Relaxed structures: Cs3RbAu2Sb2

In Cs3RbAu2Sb2, one Sb atom in 8 (site 2 of 2) was replaced by P, Se or Sn. All runs used one cell of 32 atoms, in which the atoms and the lattice relaxed.

Cs3RbAu2Sb2 (Pm), relaxed in PBEsol (our DFT code):
{"group": "Pm", "cell": {"a": 6.653, "b": 7.029, "c": 7.198, "beta": 110.2}, "sites": [["Au", "2c", 0.4983, 0.2497, 0.8327], ["Cs", "1a", 0.0105, 0, 0.9866], ["Cs", "1a", 0.6653, 0, 0.3102], ["Cs", "1b", 0.9811, 0.5, 0.6898], ["Rb", "1b", 0.3215, 0.5, 0.3665], ["Sb", "1a", 0.2623, 0, 0.5755], ["Sb", "1b", 0.7186, 0.5, 0.0991]]}

Cs3RbAu2Sb2 (Pm), relaxed in vdW-DF3-opt2 (Quantum ESPRESSO):
{"group": "Pm", "cell": {"a": 6.607, "b": 7.062, "c": 7.272, "beta": 109.96}, "sites": [["Au", "2c", 0.4988, 0.2505, 0.8322], ["Cs", "1a", 0.0188, 0, 0.9853], ["Cs", "1a", "2/3", 0, 0.3076], ["Cs", "1b", 0.9731, 0.5, 0.6914], ["Rb", "1b", 0.3184, 0.5, 0.369], ["Sb", "1a", 0.2635, 0, 0.5716], ["Sb", "1b", 0.7177, 0.5, 0.1038]]}

Cs3RbAu2Sb2 (Pm), relaxed in r2SCAN (our DFT code):
{"group": "Pm", "cell": {"a": 6.514, "b": 7.374, "c": 7.547, "beta": 112.1}, "sites": [["Au", "2c", 0.498, 0.2511, 0.834], ["Cs", "1a", 0.0282, 0, 0.9659], ["Cs", "1a", 0.6843, 0, 0.2894], ["Cs", "1b", 0.963, 0.5, 0.7094], ["Rb", "1b", 0.3009, 0.5, 0.3854], ["Sb", "1a", 0.3046, 0, 0.5734], ["Sb", "1b", 0.6788, 0.5, 0.1017]]}

Cs3RbAu2Sb2 (Pm), relaxed in HSE06 (our DFT code):
{"group": "Pm", "cell": {"a": 6.824, "b": 7.223, "c": 7.284, "beta": 110.44}, "sites": [["Au", "2c", 0.4977, 0.2503, 0.8327], ["Cs", "1a", 0.0095, 0, 0.99], ["Cs", "1a", 0.6656, 0, 0.3152], ["Cs", "1b", 0.982, 0.5, 0.6866], ["Rb", "1b", 0.3201, 0.5, 0.3611], ["Sb", "1a", 0.2651, 0, 0.5835], ["Sb", "1b", 0.7181, 0.5, 0.0915]]}

Cs3RbAu2Sb2 (Pm), relaxed in HSE03 (our DFT code):
{"group": "Pm", "cell": {"a": 6.83, "b": 7.246, "c": 7.282, "beta": 110.52}, "sites": [["Au", "2c", 0.4975, 0.2505, 0.8327], ["Cs", "1a", 0.0084, 0, 0.9893], ["Cs", "1a", 0.6653, 0, 0.3151], ["Cs", "1b", 0.983, 0.5, 0.6872], ["Rb", "1b", 0.3208, 0.5, 0.3612], ["Sb", "1a", 0.2653, 0, 0.5837], ["Sb", "1b", 0.718, 0.5, 0.0915]]}

P substituting for Sb (site 2 of 2) in Cs3RbAu2Sb2 (Pm), 1 in 8, relaxed in PBEsol (our DFT code):
32
Lattice="-4.1219 -7.0751 -6.6507 4.1219 -7.0751 6.6507 -8.8877 0 7.0309" pbc="T T T"
Sb -3.691 -7.082 -2.837
Au -2.87 -8.853 -1.067
Au -2.872 -5.303 -1.081
Cs -6.331 -7.098 0.017
Sb -2.135 -10.613 0.757
Sb -2.217 -3.538 0.766
Cs -2.885 -7.076 2.117
Cs -9.3 -7.009 2.326
Rb 1.263 -10.613 2.357
Rb 1.147 -3.538 2.448
Rb -5.349 -10.613 2.669
Rb -5.493 -3.538 2.655
Sb 0.431 -7.069 3.814
Sb -6.036 -7.29 4.178
Cs -1.864 -3.538 4.717
Cs -1.853 -10.613 4.778
Cs -8.385 -10.613 4.879
Cs -8.387 -3.538 4.978
Au 1.25 -8.847 5.569
Au 1.252 -5.297 5.584
Au -5.283 -5.348 5.778
Au -5.283 -1.727 5.778
Au -5.186 -12.164 5.989
Au -5.186 -9.061 5.989
Cs -2.21 -7.052 6.667
Cs -8.725 -14.124 6.904
Cs -8.725 -7.102 6.904
Sb -4.553 -3.538 7.549
P -4.487 -10.613 7.632
Cs 1.237 -7.074 8.768
Cs -5.178 -7.141 8.977
Sb -1.914 -6.86 10.829

P substituting for Sb (site 2 of 2) in Cs3RbAu2Sb2 (Pm), 1 in 8, relaxed in vdW-DF3-opt2 (Quantum ESPRESSO):
32
Lattice="-4.1724 -7.0589 -6.7054 4.1724 -7.0589 6.7054 -8.8856 0 7.02" pbc="T T T"
Sb -3.756 -7.074 -2.883
Au -2.882 -8.84 -1.085
Au -2.88 -5.289 -1.116
Cs -6.344 -7.072 0.015
Cs -12.887 -7.046 0.201
Sb -2.107 -10.588 0.78
Sb -2.184 -3.529 0.767
Cs -2.9 -7.056 2.13
Cs -9.35 -6.985 2.308
Rb 1.291 -10.588 2.363
Rb 1.177 -3.529 2.456
Rb -5.483 -3.529 2.621
Rb -5.341 -10.588 2.652
Sb 0.416 -7.044 3.823
Sb -6.074 -7.244 4.138
Cs -1.856 -3.529 4.724
Cs -1.843 -10.588 4.786
Cs -8.402 -10.588 4.863
Cs -8.398 -3.529 4.915
Au 1.292 -8.829 5.589
Au 1.291 -5.278 5.62
Au -5.259 -5.321 5.782
Au -5.259 -1.738 5.782
Au -5.186 -12.16 5.977
Au -5.186 -9.016 5.977
Cs -2.171 -7.046 6.721
Cs -8.714 -7.071 6.906
P -4.45 -10.588 7.637
Sb -4.491 -3.529 7.606
Cs 1.272 -7.062 8.836
Cs -5.177 -7.133 9.013
Sb -1.901 -6.874 10.844

P substituting for Sb (site 2 of 2) in Cs3RbAu2Sb2 (Pm), 1 in 8, relaxed in HSE06 (our DFT code):
32
Lattice="-4.3265 -7.2493 -6.6644 4.3265 -7.2493 6.6644 -9.1832 0 6.9552" pbc="T T T"
Sb -3.935 -7.275 -2.776
Au -2.987 -9.084 -1.078
Au -3.004 -5.437 -1.109
Cs -6.661 -7.275 0.044
Sb -2.121 -10.874 0.686
Sb -2.197 -3.625 0.656
Cs -3.036 -7.25 2.172
Rb 1.376 -10.874 2.299
Cs -9.723 -7.214 2.344
Rb 1.267 -3.625 2.373
Rb -5.481 -10.874 2.546
Rb -5.59 -3.625 2.526
Sb 0.392 -7.224 3.889
Sb -6.304 -7.505 4.191
Cs -1.811 -3.625 4.639
Cs -1.846 -10.874 4.722
Cs -8.59 -10.874 4.765
Cs -8.582 -3.625 4.819
Au 1.322 -9.061 5.555
Au 1.339 -5.415 5.586
Au -5.452 -5.506 5.704
Au -5.452 -1.743 5.704
Au -5.338 -12.453 5.96
Au -5.338 -9.295 5.96
Cs -2.335 -7.224 6.708
Cs -9.098 -14.478 6.875
Cs -9.098 -7.27 6.875
Sb -4.623 -3.625 7.39
P -4.525 -10.874 7.55
Cs 1.291 -7.248 8.836
Cs -5.396 -7.285 9.008
Sb -1.978 -6.993 10.856

P substituting for Sb (site 2 of 2) in Cs3RbAu2Sb2 (Pm), 1 in 8, relaxed in HSE03 (our DFT code):
32
Lattice="-4.3171 -7.2773 -6.6591 4.3171 -7.2773 6.6591 -9.1888 0 6.9656" pbc="T T T"
Sb -3.925 -7.305 -2.772
Au -2.984 -9.12 -1.075
Au -3.003 -5.459 -1.106
Cs -6.66 -7.304 0.043
Sb -2.124 -10.916 0.69
Sb -2.206 -3.639 0.659
Cs -3.037 -7.278 2.169
Rb 1.373 -10.916 2.301
Cs -9.72 -7.244 2.351
Rb 1.262 -3.639 2.375
Rb -5.594 -3.639 2.538
Rb -5.484 -10.916 2.554
Sb 0.392 -7.25 3.887
Sb -6.301 -7.544 4.2
Cs -1.816 -3.639 4.645
Cs -1.852 -10.916 4.731
Cs -8.593 -10.916 4.779
Cs -8.587 -3.639 4.838
Au 1.315 -9.096 5.553
Au 1.333 -5.434 5.584
Au -5.46 -5.532 5.706
Au -5.46 -1.745 5.706
Au -5.34 -12.497 5.973
Au -5.34 -9.335 5.973
Cs -2.343 -7.25 6.702
Cs -9.103 -14.533 6.879
Cs -9.103 -7.299 6.879
Sb -4.642 -3.639 7.388
P -4.534 -10.916 7.565
Cs 1.28 -7.276 8.828
Cs -5.402 -7.311 9.01
Sb -1.984 -7.01 10.859

Se substituting for Sb (site 2 of 2) in Cs3RbAu2Sb2 (Pm), 1 in 8, spin-polarized, relaxed in PBEsol (our DFT code):
32
Lattice="-4.2079 -6.9542 -6.7497 4.2079 -6.9542 6.7497 -8.8736 0 7.0028" pbc="T T T"
Sb -3.791 -6.895 -2.896
Au -2.919 -8.646 -1.121
Au -2.9 -5.161 -1.124
Cs -6.379 -6.872 -0.002
Cs -12.963 -6.955 0.169
Sb -2.146 -10.431 0.676
Sb -2.13 -3.477 0.761
Cs -2.905 -6.956 2.142
Rb 1.341 -10.431 2.29
Cs -9.35 -6.892 2.293
Rb -5.38 -10.431 2.531
Rb 1.165 -3.477 2.48
Rb -5.317 -3.477 2.705
Sb 0.417 -7.013 3.854
Sb -6.069 -7.163 4.192
Cs -8.478 -10.431 4.741
Cs -1.829 -10.431 4.697
Cs -1.8 -3.477 4.762
Cs -8.331 -3.477 4.947
Au 1.308 -8.748 5.625
Au 1.289 -5.262 5.629
Au -5.221 -5.273 5.806
Au -5.221 -1.682 5.806
Au -5.276 -11.843 5.866
Au -5.276 -9.019 5.866
Cs -2.171 -7.037 6.747
Cs -8.755 -6.954 6.918
Sb -4.491 -3.477 7.593
Se -4.16 -10.431 7.797
Cs 1.303 -6.952 8.892
Cs -5.142 -7.016 9.042
Sb -1.861 -6.745 10.942

Se substituting for Sb (site 2 of 2) in Cs3RbAu2Sb2 (Pm), 1 in 8, spin-polarized, relaxed in r2SCAN (our DFT code):
32
Lattice="-4.1169 -7.1974 -6.8559 4.1169 -7.1974 6.8559 -8.9494 0 7.2797" pbc="T T T"
Sb -3.636 -7.157 -2.919
Au -2.9 -8.971 -1.122
Au -2.892 -5.358 -1.123
Cs -6.335 -7.071 -0.007
Sb -2.238 -10.796 0.702
Sb -2.292 -3.599 0.775
Cs -2.873 -7.202 2.145
Rb 1.277 -10.796 2.398
Cs -9.282 -7.116 2.408
Rb 1.022 -3.599 2.575
Rb -5.483 -10.796 2.708
Rb -5.397 -3.599 2.943
Sb 0.481 -7.238 3.937
Sb -5.97 -7.451 4.402
Cs -1.937 -10.796 4.865
Cs -8.602 -10.796 4.957
Cs -1.913 -3.599 4.987
Cs -8.427 -3.599 5.244
Au 1.225 -9.037 5.733
Au 1.217 -5.423 5.734
Au -5.294 -5.479 6.025
Au -5.294 -1.718 6.025
Au -5.351 -12.195 6.069
Au -5.351 -9.397 6.069
Cs -2.218 -7.324 6.849
Cs -8.766 -14.384 7.125
Cs -8.766 -7.208 7.125
Sb -4.731 -3.599 7.811
Se -4.295 -10.796 8.156
Cs 1.244 -7.193 9.001
Cs -5.165 -7.279 9.264
Sb -1.853 -6.944 11.258
